Relaxed structures: V2O5

Hydrostatic pressure was applied to V2O5. The atoms and the lattice relaxed at each pressure.

V2O5 (Pmmn), relaxed in PBE+U+D3(BJ)-ATM (our DFT code):
{"group": "Pmmn", "origin": 2, "cell": {"a": 3.583, "b": 11.507, "c": 4.457}, "sites": [["O", "2a", 0.25, 0.25, 0.9985], ["O", "4e", 0.25, 0.1043, 0.5306], ["O", "4e", 0.25, 0.5686, 0.0062], ["V", "4e", 0.25, 0.101, 0.886]]}

V2O5 (Pmmn), at 0.5 GPa, relaxed in PBE+D3(BJ) (VASP) (doubtful):
{"group": "Pmmn", "origin": 2, "cell": {"a": 3.548, "b": 11.646, "c": 4.304}, "sites": [["O", "2a", 0.25, 0.25, 0.9952], ["O", "4e", 0.25, 0.1048, 0.5182], ["O", "4e", 0.25, 0.5687, 0.0031], ["V", "4e", 0.25, 0.1022, 0.8887]]}

V2O5 (Pmmn), at 0.5 GPa, relaxed in r2SCAN+D3(BJ)-ATM (our DFT code):
{"group": "Pmmn", "origin": 2, "cell": {"a": 3.533, "b": 11.545, "c": 4.246}, "sites": [["O", "2a", 0.25, 0.25, 0.9945], ["O", "4e", 0.25, 0.1036, 0.5172], ["O", "4e", 0.25, 0.5687, 0.0039], ["V", "4e", 0.25, 0.1018, 0.8881]]}

V2O5 (Pmmn), at 0.5 GPa, relaxed in LDA (SIESTA) (doubtful: it relaxed to a cell whose proportions differ from the given one's by over 8%):
{"group": "Pmmn", "origin": 2, "cell": {"a": 3.525, "b": 11.655, "c": 3.933}, "sites": [["O", "2a", 0.25, 0.25, 0.9876], ["O", "4e", 0.25, 0.101, 0.4897], ["O", "4e", 0.25, 0.5682, 0.0024], ["V", "4e", 0.25, 0.1021, 0.896]]}

V2O5 (Pmmn), at 1 GPa, relaxed in PBE+D3(BJ) (VASP) (doubtful):
{"group": "Pmmn", "origin": 2, "cell": {"a": 3.546, "b": 11.65, "c": 4.263}, "sites": [["O", "2a", 0.25, 0.25, 0.9949], ["O", "4e", 0.25, 0.1046, 0.5148], ["O", "4e", 0.25, 0.5688, 0.0027], ["V", "4e", 0.25, 0.1023, 0.889]]}

V2O5 (Pmmn), at 1 GPa, relaxed in r2SCAN+D3(BJ)-ATM (our DFT code):
{"group": "Pmmn", "origin": 2, "cell": {"a": 3.531, "b": 11.549, "c": 4.208}, "sites": [["O", "2a", 0.25, 0.25, 0.994], ["O", "4e", 0.25, 0.1035, 0.5138], ["O", "4e", 0.25, 0.5688, 0.0036], ["V", "4e", 0.25, 0.1019, 0.8882]]}

V2O5 (Pmmn), at 1 GPa, relaxed in LDA (SIESTA) (doubtful: it relaxed to a cell whose proportions differ from the given one's by over 8%):
{"group": "Pmmn", "origin": 2, "cell": {"a": 3.523, "b": 11.651, "c": 3.918}, "sites": [["O", "2a", 0.25, 0.25, 0.9875], ["O", "4e", 0.25, 0.1009, 0.4884], ["O", "4e", 0.25, 0.5682, 0.0023], ["V", "4e", 0.25, 0.1021, 0.8963]]}

V2O5 (Pmmn), at 2 GPa, relaxed in PBE+D3(BJ) (VASP) (doubtful):
{"group": "Pmmn", "origin": 2, "cell": {"a": 3.541, "b": 11.649, "c": 4.202}, "sites": [["O", "2a", 0.25, 0.25, 0.9942], ["O", "4e", 0.25, 0.1044, 0.5093], ["O", "4e", 0.25, 0.5689, 0.0022], ["V", "4e", 0.25, 0.1023, 0.8891]]}

V2O5 (Pmmn), at 2 GPa, relaxed in PBE+U+D3(BJ)-ATM (our DFT code):
{"group": "Pmmn", "origin": 2, "cell": {"a": 3.569, "b": 11.537, "c": 4.264}, "sites": [["O", "2a", 0.25, 0.25, 0.9974], ["O", "4e", 0.25, 0.1038, 0.5146], ["O", "4e", 0.25, 0.5688, 0.0038], ["V", "4e", 0.25, 0.1013, 0.8866]]}

V2O5 (Pmmn), at 2 GPa, relaxed in r2SCAN+D3(BJ)-ATM (our DFT code):
{"group": "Pmmn", "origin": 2, "cell": {"a": 3.527, "b": 11.554, "c": 4.148}, "sites": [["O", "2a", 0.25, 0.25, 0.9935], ["O", "4e", 0.25, 0.1032, 0.5086], ["O", "4e", 0.25, 0.5688, 0.0031], ["V", "4e", 0.25, 0.1019, 0.8886]]}

V2O5 (Pmmn), at 2 GPa, relaxed in LDA (SIESTA):
{"group": "Pmmn", "origin": 2, "cell": {"a": 3.52, "b": 11.636, "c": 3.895}, "sites": [["O", "2a", 0.25, 0.25, 0.9871], ["O", "4e", 0.25, 0.1008, 0.4858], ["O", "4e", 0.25, 0.5683, 0.0023], ["V", "4e", 0.25, 0.102, 0.8963]]}
